Crystal record: NbTaWMo (Cmm2)

NbTaWMo was modelled from TiTaWMo (Cmm2; itself made from TaMo by substitution) by replacing Ti by Nb.

Structure relaxed by r2SCAN in a DFT program. Relaxed separately: the hybrid HSE06.

Computing times, on virtual CPUs of a shared Intel Xeon server
Method | k-points | One run
r2SCAN | 15×15×5 | 2.6 min on 1 CPU
r2SCAN+SOC | 15×15×5 | 2.8 min on 2 CPUs
HSE06 | 12×12×4 | 80 s on 4 CPUs
PBEsol+DMFT (w2dynamics) | 16×16×4 | not given
One run is the wall time to compute the 4-atom cell from scratch, at fixed geometry with those k-points, plus any analysis of its bands, orbitals and charges, which differs between methods. DMFT's k-points and times are for primitive cells, which can have fewer atoms, and one run covers its bands and all the iterations of its loop.

The plasma energy is the unscreened one, from the bands' slopes on the Fermi surface, which was sampled on a fine grid of its own, and not on the k-mesh. It is not the plasmon's energy, which is shifted by transitions between bands. Among metals that have been measured, Drude fits to optical data mostly come within 10% of such values for simple and noble metals. They are up to about 40% lower for transition metals and their compounds, and lower still for strongly correlated ones. The mean over directions is a root mean square. Spin-orbit coupling can matter with Ta and W: in tests on metals with 5d elements, it lowered the plasma energy by 5% typically and 17% at most. The resistivity is only the part that phonons cause in a perfect, ordered crystal, by the Boltzmann equation with harmonic phonons and no thermal expansion. In tests, half of 74 compounds measured 1.1 to 2 times r2SCAN's value, or 1.2 to 2.1 times PBEsol's, in part from their defects. A quarter measured more, carbides often several times as much, and a few about a third less than was computed. Spin-orbit coupling is left out, and can matter with Ta or W: in tests with Ta, W, Re, Ir and Pt, leaving it out put the resistivity 4 to 36% low. The mean over directions is the inverse of the mean conductivity, and is near a polycrystal's value. HSE06 tends to make a metal's bands too wide and its moments too large, so a GGA is often nearer to measurement.

The crystal is orthorhombic (Cmm2). Its primitive cell in POSCAR format:
NbTaWMo
1.0
1.6083 -2.3069 0
1.6083 2.3069 0
0 0 9.0107
Nb Mo Ta W
1 1 1 1
Direct
0.5 0.5 0.7514
0 0 0.0008
0.5 0.5 0.2486
0 0 0.4991

At 0 K, r2SCAN finds no imaginary vibration in a supercell of 200 atoms.

Formation energy (eV/atom): r2SCAN gives −0.073, HSE06 gives −0.075
Volume per atom (Å³): r2SCAN gives 16.72, HSE06 gives 16.58
Resistivity from phonons at 300 K (mean over directions), in μΩ cm: r2SCAN gives 7.7
Drude plasma energy (mean over directions), in eV: r2SCAN gives 7.28

It has no band gap in r2SCAN. It has none in HSE06 either. Dynamical mean-field theory (PBEsol+DMFT in w2dynamics; U = 3.2 eV and J = 0.53 eV on Mo d; U = 3 eV and J = 0.48 eV on Nb d) describes the paramagnet at 600 K. Such results depend on U and J. The paramagnet is a Fermi liquid. It has a mass enhancement of 1.0 and no large unscreened d moment.

A sample of this composition has been made, with a cell that fits Im-3m (Senkov et al., 2011).